Relaxed structures: MgSe

The amount of Al in MgSe was varied, by putting it in place of one Mg atom in cells of 54, 32 and 16 atoms. In each cell the atoms and the lattice relaxed.

MgSe (F-43m), relaxed in r2SCAN+D3(BJ) (GPAW):
{"group": "F-43m", "cell": {"a": 5.915}, "sites": [["Mg", "4a", 0, 0, 0], ["Se", "4c", 0.25, 0.25, 0.25]]}

Al substituting for Mg in MgSe (F-43m), 3.7% Al, spin-polarized, relaxed in PBEsol (VASP):
{"group": "F-43m", "cell": {"a": 17.8}, "sites": [["Al", "4a", 0, 0, 0], ["Mg", "16e", 0.1664, 0.1664, 0.3336], ["Mg", "16e", 0.1668, 0.1668, 0.6668], ["Mg", "24f", 0, 0, 0.3337], ["Mg", "48h", 0.001, 0.167, 0.833], ["Se", "4d", 0.25, 0.25, 0.75], ["Se", "16e", 0.0796, 0.0796, 0.0796], ["Se", "16e", 0.0833, 0.0833, 0.4167], ["Se", "24g", 0.0834, 0.25, 0.25], ["Se", "48h", 0.0832, 0.0832, 0.7499]]}

Al substituting for Mg in MgSe (F-43m), 6.25% Al, relaxed in PBEsol (VASP):
{"group": "I-43m", "cell": {"a": 11.881}, "sites": [["Al", "2a", 0, 0, 0], ["Mg", "6b", 0, 0, 0.5], ["Mg", "24g", 0.0019, 0.25, 0.25], ["Se", "8c", 0.1192, 0.1192, 0.8808], ["Se", "24g", 0.1246, 0.3743, 0.6257]]}

Al substituting for Mg in MgSe (F-43m), 12.5% Al, spin-polarized, relaxed in PBEsol (VASP):
{"group": "F-43m", "cell": {"a": 11.878}, "sites": [["Al", "4a", 0, 0, 0], ["Mg", "4b", 0, 0, 0.5], ["Mg", "24g", 0.0003, 0.25, 0.75], ["Se", "16e", 0.1215, 0.1215, 0.1215], ["Se", "16e", 0.125, 0.125, 0.625]]}

Al substituting for Mg in MgSe (F-43m), 12.5% Al, spin-polarized, relaxed in LDA (GPAW):
{"group": "F-43m", "cell": {"a": 11.748}, "sites": [["Al", "4a", 0, 0, 0], ["Mg", "4b", 0, 0, 0.5], ["Mg", "24g", 0.0003, 0.25, 0.75], ["Se", "16e", 0.1218, 0.1218, 0.1218], ["Se", "16e", 0.125, 0.125, 0.625]]}

Al substituting for Mg in MgSe (F-43m), 12.5% Al, spin-polarized, relaxed in r2SCAN+D3(BJ) (GPAW):
{"group": "F-43m", "cell": {"a": 11.836}, "sites": [["Al", "4a", 0, 0, 0], ["Mg", "4b", 0, 0, 0.5], ["Mg", "24g", 0, 0.25, 0.75], ["Se", "16e", 0.122, 0.122, 0.122], ["Se", "16e", 0.1251, 0.1251, 0.6251]]}
